Relaxed structures: NaLiBe2As2

In NaLiBe2As2, every As atom was replaced by P, Sb or Bi. Each began in the structure of NaLiBe2As2, and the atoms and the lattice relaxed within its symmetry.

NaLiBe2As2 (P-3m1), relaxed in AM05 (VASP):
{"group": "P-3m1", "cell": {"a": 3.792, "c": 8.102}, "sites": [["As", "2d", "1/3", "2/3", 0.7243], ["Be", "2d", "1/3", "2/3", 0.2886], ["Li", "1b", 0, 0, 0.5], ["Na", "1a", 0, 0, 0]]}

NaLiBe2Bi2 (P-3m1), relaxed in PBEsol (our DFT code):
{"group": "P-3m1", "cell": {"a": 4.241, "c": 8.002}, "sites": [["Be", "2d", "1/3", "2/3", 0.38], ["Bi", "2d", "1/3", "2/3", 0.7262], ["Li", "1b", 0, 0, 0.5], ["Na", "1a", 0, 0, 0]]}

NaLiBe2Bi2 (P-3m1), relaxed in AM05 (VASP):
{"group": "P-3m1", "cell": {"a": 4.244, "c": 8.047}, "sites": [["Be", "2d", "1/3", "2/3", 0.3842], ["Bi", "2d", "1/3", "2/3", 0.7253], ["Li", "1b", 0, 0, 0.5], ["Na", "1a", 0, 0, 0]]}

NaLiBe2Bi2 (P-3m1), relaxed in r2SCAN (our DFT code):
{"group": "P-3m1", "cell": {"a": 4.269, "c": 8.06}, "sites": [["Be", "2d", "1/3", "2/3", 0.375], ["Bi", "2d", "1/3", "2/3", 0.7261], ["Li", "1b", 0, 0, 0.5], ["Na", "1a", 0, 0, 0]]}

NaLiBe2P2 (P-3m1), held on the lattice of NaLiBe2As2, relaxed in PBEsol (our DFT code):
{"group": "P-3m1", "cell": {"a": 3.781, "c": 8.067}, "sites": [["Be", "2d", "1/3", "2/3", 0.2858], ["Li", "1b", 0, 0, 0.5], ["Na", "1a", 0, 0, 0], ["P", "2d", "1/3", "2/3", 0.7229]]}

NaLiBe2P2 (P-3m1), held on the lattice of NaLiBe2As2, relaxed in r2SCAN (our DFT code):
{"group": "P-3m1", "cell": {"a": 3.787, "c": 8.243}, "sites": [["Be", "2d", "1/3", "2/3", 0.2774], ["Li", "1b", 0, 0, 0.5], ["Na", "1a", 0, 0, 0], ["P", "2d", "1/3", "2/3", 0.7285]]}
